Relaxed structures: Sn2ZrS3Te3

In Sn2ZrS3Te3, every Zr atom was replaced by Ti or V. Each began in the structure of Sn2ZrS3Te3, and the atoms and the lattice relaxed within its symmetry.

Sn2TiS3Te3 (P3m1), relaxed in r2SCAN+rVV10 (VASP) (doubtful: two programs disagree under rev-vdW-DF2):
{"group": "P3m1", "cell": {"a": 3.788, "c": 19.121}, "sites": [["S", "1b", "1/3", "2/3", 0.0909], ["S", "1b", "1/3", "2/3", 0.395], ["S", "1c", "2/3", "1/3", 0.2457], ["Sn", "1a", 0, 0, 0.3199], ["Sn", "1a", 0, 0, 0.6587], ["Te", "1b", "1/3", "2/3", 0.7575], ["Te", "1c", "2/3", "1/3", 0.5602], ["Te", "1c", "2/3", "1/3", 0.9388], ["Ti", "1a", 0, 0, 0.0332]]}

Sn2TiS3Te3 (P3m1), relaxed in rev-vdW-DF2 (VASP) (doubtful: two programs disagree under rev-vdW-DF2):
{"group": "P3m1", "cell": {"a": 3.729, "c": 19.224}, "sites": [["S", "1b", "1/3", "2/3", 0.0923], ["S", "1b", "1/3", "2/3", 0.3975], ["S", "1c", "2/3", "1/3", 0.2432], ["Sn", "1a", 0, 0, 0.3198], ["Sn", "1a", 0, 0, 0.6582], ["Te", "1b", "1/3", "2/3", 0.7672], ["Te", "1c", "2/3", "1/3", 0.5506], ["Te", "1c", "2/3", "1/3", 0.9376], ["Ti", "1a", 0, 0, 0.0336]]}

Sn2VS3Te3 (P3m1), spin-polarized, relaxed in rev-vdW-DF2 (VASP):
{"group": "P3m1", "cell": {"a": 3.698, "c": 19.164}, "sites": [["S", "1b", "1/3", "2/3", 0.09], ["S", "1b", "1/3", "2/3", 0.3949], ["S", "1c", "2/3", "1/3", 0.2393], ["Sn", "1a", 0, 0, 0.3164], ["Sn", "1a", 0, 0, 0.6594], ["Te", "1b", "1/3", "2/3", 0.7715], ["Te", "1c", "2/3", "1/3", 0.55], ["Te", "1c", "2/3", "1/3", 0.9417], ["V", "1a", 0, 0, 0.0368]]}

Sn2TiS3Te3 (P3m1), held on the lattice of Sn2ZrS3Te3, relaxed in r2SCAN+rVV10 (VASP):
{"group": "P3m1", "cell": {"a": 3.864, "c": 19.143}, "sites": [["S", "1b", "1/3", "2/3", 0.0887], ["S", "1b", "1/3", "2/3", 0.3935], ["S", "1c", "2/3", "1/3", 0.2469], ["Sn", "1a", 0, 0, 0.3199], ["Sn", "1a", 0, 0, 0.659], ["Te", "1b", "1/3", "2/3", 0.756], ["Te", "1c", "2/3", "1/3", 0.5624], ["Te", "1c", "2/3", "1/3", 0.9402], ["Ti", "1a", 0, 0, 0.0334]]}

Sn2TiS3Te3 (P3m1), held on the lattice of Sn2ZrS3Te3, relaxed in rev-vdW-DF2 (VASP):
{"group": "P3m1", "cell": {"a": 3.85, "c": 18.958}, "sites": [["S", "1b", "1/3", "2/3", 0.0889], ["S", "1b", "1/3", "2/3", 0.3981], ["S", "1c", "2/3", "1/3", 0.2458], ["Sn", "1a", 0, 0, 0.3214], ["Sn", "1a", 0, 0, 0.6581], ["Te", "1b", "1/3", "2/3", 0.7596], ["Te", "1c", "2/3", "1/3", 0.5569], ["Te", "1c", "2/3", "1/3", 0.9378], ["Ti", "1a", 0, 0, 0.0334]]}
